Relaxed structures: In3AlN4

A uniaxial stress strained In3AlN4 along [001]. Positive strain is tensile. The atoms and the rest of the lattice relaxed, so that the only stress is the imposed one.

In3AlN4 (C2/m), unstable to distortion according to a learned potential, relaxed in PBEsol (VASP):
{"group": "C2/m", "cell": {"a": 10.114, "b": 4.549, "c": 9.025, "beta": 116.78}, "sites": [["Al", "4i", 0.1201, 0.5, 0.1816], ["In", "4i", 0.1254, 0, 0.9393], ["In", "4i", 0.1262, 0, 0.4366], ["In", "4i", 0.1278, 0.5, 0.6922], ["N", "4i", 0.1115, 0.5, 0.9491], ["N", "4i", 0.1179, 0.5, 0.4125], ["N", "4i", 0.126, 0, 0.1891], ["N", "4i", 0.1457, 0, 0.6968]]}

In3AlN4 (C2/m), -1% uniaxial strain along [001], relaxed in PBEsol (VASP):
{"group": "C2/m", "cell": {"a": 10.119, "b": 4.564, "c": 8.935, "beta": 116.47}, "sites": [["Al", "4i", 0.1199, 0.5, 0.1816], ["In", "4i", 0.1253, 0, 0.9391], ["In", "4i", 0.1265, 0, 0.437], ["In", "4i", 0.1278, 0.5, 0.6919], ["N", "4i", 0.1114, 0.5, 0.9486], ["N", "4i", 0.1178, 0.5, 0.4132], ["N", "4i", 0.1259, 0, 0.1892], ["N", "4i", 0.1463, 0, 0.6972]]}

In3AlN4 (C2/m), +1% uniaxial strain along [001], relaxed in PBEsol (VASP):
{"group": "C2/m", "cell": {"a": 10.111, "b": 4.535, "c": 9.116, "beta": 117.08}, "sites": [["Al", "4i", 0.1203, 0.5, 0.1816], ["In", "4i", 0.1254, 0, 0.9395], ["In", "4i", 0.126, 0, 0.4363], ["In", "4i", 0.1278, 0.5, 0.6925], ["N", "4i", 0.1117, 0.5, 0.9496], ["N", "4i", 0.1181, 0.5, 0.4116], ["N", "4i", 0.126, 0, 0.1891], ["N", "4i", 0.1452, 0, 0.6965]]}

In3AlN4 (C2/m), +2% uniaxial strain along [001], relaxed in PBEsol (VASP):
{"group": "C2/m", "cell": {"a": 10.11, "b": 4.522, "c": 9.206, "beta": 117.38}, "sites": [["Al", "4i", 0.1205, 0.5, 0.1816], ["In", "4i", 0.1254, 0, 0.9398], ["In", "4i", 0.1258, 0, 0.4359], ["In", "4i", 0.1278, 0.5, 0.693], ["N", "4i", 0.1119, 0.5, 0.9502], ["N", "4i", 0.1182, 0.5, 0.4106], ["N", "4i", 0.126, 0, 0.189], ["N", "4i", 0.1448, 0, 0.6962]]}

In3AlN4 (C2/m), +2% uniaxial strain along [001], other dimensions held, relaxed in PBEsol (VASP):
{"group": "C2/m", "cell": {"a": 10.155, "b": 4.549, "c": 9.206, "beta": 117.24}, "sites": [["Al", "4i", 0.1205, 0.5, 0.1815], ["In", "4i", 0.1252, 0, 0.9396], ["In", "4i", 0.1261, 0, 0.4362], ["In", "4i", 0.1277, 0.5, 0.6932], ["N", "4i", 0.1118, 0.5, 0.9502], ["N", "4i", 0.118, 0.5, 0.4104], ["N", "4i", 0.1262, 0, 0.1891], ["N", "4i", 0.1449, 0, 0.6963]]}
